Relaxed structures: CrOCl

In a sheet of CrOCl, every Cl atom was replaced by F, Br or I. Each began in the structure of CrOCl, and the atoms and the in-plane lattice relaxed within its symmetry.

A sheet of CrOCl, spin-polarized, relaxed in PBE+U (SIESTA):
6
Lattice="3.9213 0 0 0 3.2439 0 0 0 18.2788" pbc="T T F"
Cl 0 0 6.571
Cr 0 1.622 8.28
O 1.961 1.622 8.726
O 0 0 9.553
Cr 1.961 0 9.999
Cl 1.961 1.622 11.708

A sheet of CrOF, spin-polarized, relaxed in PBEsol (our DFT code):
6
Lattice="3.8567 0 0 0 2.9682 0 0 0 17.8061" pbc="T T F"
F 0 0 6.807
Cr 0 1.484 8.047
O 1.928 1.484 8.453
O 0 0 9.353
Cr 1.928 0 9.759
F 1.928 1.484 10.999

A sheet of CrOF, spin-polarized, relaxed in r2SCAN (our DFT code):
6
Lattice="3.8822 0 0 0 2.9786 0 0 0 17.8061" pbc="T T F"
F 0 0 6.808
Cr 0 1.489 8.046
O 1.941 1.489 8.44
O 0 0 9.366
Cr 1.941 0 9.76
F 1.941 1.489 10.998

A sheet of CrOBr, spin-polarized, relaxed in r2SCAN (our DFT code):
6
Lattice="3.862 0 0 0 3.2933 0 0 0 18.1156" pbc="T T F"
Br 0 0 6.389
Cr 0 1.647 8.233
O 1.931 1.647 8.662
O 0 0 9.454
Cr 1.931 0 9.883
Br 1.931 1.647 11.726

A sheet of CrOI, spin-polarized, not the ground state, relaxed in PBEsol (our DFT code):
6
Lattice="3.8481 0 0 0 3.4132 0 0 0 18.2335" pbc="T T F"
I 0 0 6.296
Cr 0 1.707 8.319
O 1.924 1.707 8.74
O 0 0 9.494
Cr 1.924 0 9.914
I 1.924 1.707 11.937

A sheet of CrOI, spin-polarized, not the ground state, relaxed in PBE (VASP):
6
Lattice="3.9065 0 0 0 3.4682 0 0 0 18.2335" pbc="T T F"
I 0 0 6.259
Cr 0 1.734 8.308
O 1.953 1.734 8.739
O 0 0 9.494
Cr 1.953 0 9.925
I 1.953 1.734 11.975

A sheet of CrOI, spin-polarized, not the ground state, relaxed in r2SCAN (our DFT code):
6
Lattice="3.8875 0 0 0 3.4659 0 0 0 18.2335" pbc="T T F"
I 0 0 6.28
Cr 0 1.733 8.323
O 1.944 1.733 8.739
O 0 0 9.495
Cr 1.944 0 9.911
I 1.944 1.733 11.953

A sheet of CrOI, spin-polarized, not the ground state, relaxed in PBE+U (SIESTA):
6
Lattice="3.9487 0 0 0 3.527 0 0 0 18.2335" pbc="T T F"
I 0 0 6.219
Cr 0 1.764 8.309
O 1.974 1.764 8.737
O 0 0 9.497
Cr 1.974 0 9.925
I 1.974 1.764 12.015

A sheet of CrOBr, held on the lattice of CrOCl, spin-polarized, relaxed in PBEsol (our DFT code):
6
Lattice="3.8333 0 0 0 3.16 0 0 0 18.2788" pbc="T T F"
Br 0 0 6.441
Cr 0 1.58 8.301
O 1.917 1.58 8.732
O 0 0 9.547
Cr 1.917 0 9.977
Br 1.917 1.58 11.838

A sheet of CrOBr, held on the lattice of CrOCl, spin-polarized, relaxed in r2SCAN (our DFT code):
6
Lattice="3.8609 0 0 0 3.1914 0 0 0 18.2788" pbc="T T F"
Br 0 0 6.43
Cr 0 1.596 8.301
O 1.93 1.596 8.729
O 0 0 9.55
Cr 1.93 0 9.978
Br 1.93 1.596 11.848
